Relaxed structures: AgGeAsO5

One point defect at a time was put into AgGeAsO5: Ge vacancy; As-on-Ge antisite; H interstitial. The perfect cell has 32 atoms. Its lattice was held, and the atoms relaxed.

AgGeAsO5 (C2/c), relaxed in r2SCAN:
{"group": "C2/c", "cell": {"a": 6.707, "b": 8.81, "c": 6.83, "beta": 113.94}, "sites": [["Ag", "4e", 0, 0.3341, 0.25], ["As", "4e", 0, 0.3116, 0.75], ["Ge", "4a", 0, 0, 0], ["O", "4e", 0, 0.0656, 0.25], ["O", "8f", 0.1041, 0.2001, 0.611], ["O", "8f", 0.195, 0.4261, 0.9227]]}

AgGeAsO5 (C2/c), relaxed in PBEsol:
{"group": "C2/c", "cell": {"a": 6.707, "b": 8.8, "c": 6.852, "beta": 114.08}, "sites": [["Ag", "4e", 0, 0.334, 0.25], ["As", "4e", 0, 0.312, 0.75], ["Ge", "4a", 0, 0, 0], ["O", "4e", 0, 0.0689, 0.25], ["O", "8f", 0.1085, 0.2004, 0.6126], ["O", "8f", 0.1946, 0.4278, 0.9262]]}

A neutral Ge vacancy in AgGeAsO5 (C2/c), 32-atom cell, spin-polarized, relaxed in r2SCAN:
{"group": "P-1", "cell": {"a": 6.707, "b": 7.662, "c": 7.662, "alpha": 70.19, "beta": 85.64, "gamma": 85.64}, "sites": [["Ag", "2i", 0.2095, 0.9976, 0.7441], ["Ag", "2i", 0.4122, 0.406, 0.8541], ["As", "2i", 0.0916, 0.6957, 0.0654], ["As", "2i", 0.3821, 0.786, 0.4458], ["Ge", "1g", 0, 0.5, 0.5], ["Ge", "2i", 0.2501, 0.253, 0.2663], ["O", "2i", 0.0147, 0.7516, 0.842], ["O", "2i", 0.0814, 0.3833, 0.7581], ["O", "2i", 0.1135, 0.2961, 0.4553], ["O", "2i", 0.1959, 0.8906, 0.0521], ["O", "2i", 0.2482, 0.617, 0.4263], ["O", "2i", 0.257, 0.9906, 0.4433], ["O", "2i", 0.2631, 0.5111, 0.0904], ["O", "2i", 0.3817, 0.181, 0.0927], ["O", "2i", 0.4362, 0.1835, 0.7224], ["O", "2i", 0.4803, 0.6977, 0.6593]]}

A neutral Ge vacancy in AgGeAsO5 (C2/c), 32-atom cell, spin-polarized, relaxed in PBEsol:
{"group": "P-1", "cell": {"a": 6.707, "b": 7.668, "c": 7.668, "alpha": 70.03, "beta": 85.83, "gamma": 85.83}, "sites": [["Ag", "2i", 0.2171, 0.9936, 0.7425], ["Ag", "2i", 0.4127, 0.4052, 0.858], ["As", "2i", 0.0913, 0.6987, 0.0655], ["As", "2i", 0.3839, 0.7825, 0.445], ["Ge", "1g", 0, 0.5, 0.5], ["Ge", "2i", 0.2471, 0.2545, 0.2646], ["O", "2i", 0.0154, 0.7547, 0.8394], ["O", "2i", 0.0837, 0.3864, 0.7588], ["O", "2i", 0.1123, 0.2925, 0.4577], ["O", "2i", 0.1982, 0.8942, 0.0506], ["O", "2i", 0.2461, 0.6178, 0.4177], ["O", "2i", 0.2635, 0.5118, 0.0862], ["O", "2i", 0.2674, 0.9908, 0.4471], ["O", "2i", 0.3841, 0.1812, 0.0938], ["O", "2i", 0.4322, 0.1893, 0.7241], ["O", "2i", 0.4785, 0.6853, 0.6619]]}

A neutral As-on-Ge antisite in AgGeAsO5 (C2/c), 32-atom cell, relaxed in r2SCAN:
{"group": "P-1", "cell": {"a": 6.707, "b": 7.662, "c": 7.662, "alpha": 70.19, "beta": 85.64, "gamma": 85.64}, "sites": [["Ag", "2i", 0.1216, 0.0409, 0.7111], ["Ag", "2i", 0.3743, 0.4608, 0.7922], ["As", "1d", 0.5, 0, 0], ["As", "2i", 0.1209, 0.6857, 0.0633], ["As", "2i", 0.3735, 0.8118, 0.4407], ["Ge", "1g", 0, 0.5, 0.5], ["Ge", "2i", 0.2497, 0.2522, 0.2534], ["O", "2i", 0.0161, 0.7124, 0.8607], ["O", "2i", 0.0524, 0.359, 0.7553], ["O", "2i", 0.126, 0.3083, 0.4441], ["O", "2i", 0.2025, 0.9949, 0.3948], ["O", "2i", 0.2266, 0.8894, 0.0372], ["O", "2i", 0.264, 0.6126, 0.4648], ["O", "2i", 0.2988, 0.5081, 0.1073], ["O", "2i", 0.3737, 0.195, 0.0585], ["O", "2i", 0.4491, 0.1485, 0.7382], ["O", "2i", 0.4816, 0.784, 0.6423]]}

A neutral As-on-Ge antisite in AgGeAsO5 (C2/c), 32-atom cell, relaxed in PBEsol:
{"group": "P-1", "cell": {"a": 6.707, "b": 7.668, "c": 7.668, "alpha": 70.03, "beta": 85.83, "gamma": 85.83}, "sites": [["Ag", "2i", 0.1219, 0.0408, 0.7108], ["Ag", "2i", 0.3732, 0.4612, 0.7931], ["As", "1d", 0.5, 0, 0], ["As", "2i", 0.1211, 0.6863, 0.0629], ["As", "2i", 0.3737, 0.8114, 0.4409], ["Ge", "1g", 0, 0.5, 0.5], ["Ge", "2i", 0.2496, 0.2522, 0.2532], ["O", "2i", 0.0185, 0.7121, 0.8574], ["O", "2i", 0.0561, 0.3594, 0.7565], ["O", "2i", 0.1255, 0.3049, 0.4472], ["O", "2i", 0.1989, 0.9938, 0.3939], ["O", "2i", 0.2253, 0.8929, 0.0365], ["O", "2i", 0.2666, 0.6091, 0.4642], ["O", "2i", 0.3026, 0.5094, 0.1083], ["O", "2i", 0.3733, 0.1986, 0.0547], ["O", "2i", 0.4456, 0.1472, 0.7375], ["O", "2i", 0.4795, 0.7837, 0.6457]]}

A neutral H interstitial in AgGeAsO5 (C2/c), 32-atom cell, relaxed in r2SCAN:
33
Lattice="6.7065 0 0.0097 -0.573 -4.405 -6.243 -0.573 4.405 -6.243" pbc="T T T"
O 4.919 -0.648 -10.972
O 2.366 -0.668 -9.887
Ge 4.226 -0.05 -9.469
O -0.769 0.601 -8.861
O 4.558 -1.736 -8.643
O 1.198 2.565 -8.615
H 2.509 0.901 -8.243
O 3.336 0.55 -7.869
As 3.467 -2.744 -7.797
Ag 0.133 -1.486 -7.831
As 0.055 1.618 -7.766
Ag 3.482 3.035 -7.792
O 5.667 2.642 -6.966
O 2.367 -1.766 -6.929
O 4.31 -3.726 -6.694
O 0.916 0.599 -6.702
Ge 2.757 -0.074 -6.113
O 4.579 -0.643 -5.797
O 1.264 3.712 -5.823
O 3.166 1.707 -5.562
O -0.179 -2.653 -5.547
Ag 2.051 -3.008 -4.686
As 5.426 -1.661 -4.693
Ag 5.435 1.428 -4.664
As 2.074 2.718 -4.708
O 2.067 -0.676 -4.603
O 4.343 -2.676 -3.833
O 0.993 1.728 -3.839
O 6.238 -0.661 -3.582
Ge 1.37 -0.031 -3.095
O 3.218 0.648 -2.646
O 0.689 0.58 -1.57
Ge 0.003 -0.003 -0.031

A neutral H interstitial in AgGeAsO5 (C2/c), 32-atom cell, relaxed in PBEsol:
33
Lattice="6.7074 0 -0.0033 -0.561 -4.3999 -6.2549 -0.561 4.3999 -6.2549" pbc="T T T"
O 4.934 -0.682 -11.007
O 2.371 -0.657 -9.89
Ge 4.238 -0.052 -9.5
O -0.73 0.581 -8.904
O 4.599 -1.736 -8.661
O 1.251 2.545 -8.619
H 2.536 0.983 -8.275
O 3.354 0.575 -7.891
As 3.48 -2.74 -7.82
Ag 0.142 -1.488 -7.848
As 0.072 1.606 -7.781
Ag 3.507 3.05 -7.807
O 2.348 -1.765 -6.963
O 5.658 2.636 -7.007
O 4.313 -3.723 -6.689
O 0.914 0.58 -6.686
Ge 2.756 -0.071 -6.139
O 1.284 3.72 -5.855
O 4.597 -0.635 -5.84
O 3.198 1.709 -5.573
O -0.142 -2.654 -5.545
Ag 2.066 -3.01 -4.702
As 5.435 -1.66 -4.717
Ag 5.442 1.416 -4.687
As 2.079 2.714 -4.72
O 2.081 -0.708 -4.617
O 4.329 -2.672 -3.856
O 0.975 1.723 -3.857
O 6.237 -0.652 -3.584
Ge 1.38 -0.037 -3.105
O 3.236 0.63 -2.677
O 0.694 0.6 -1.575
Ge 0.006 -0.007 -0.028
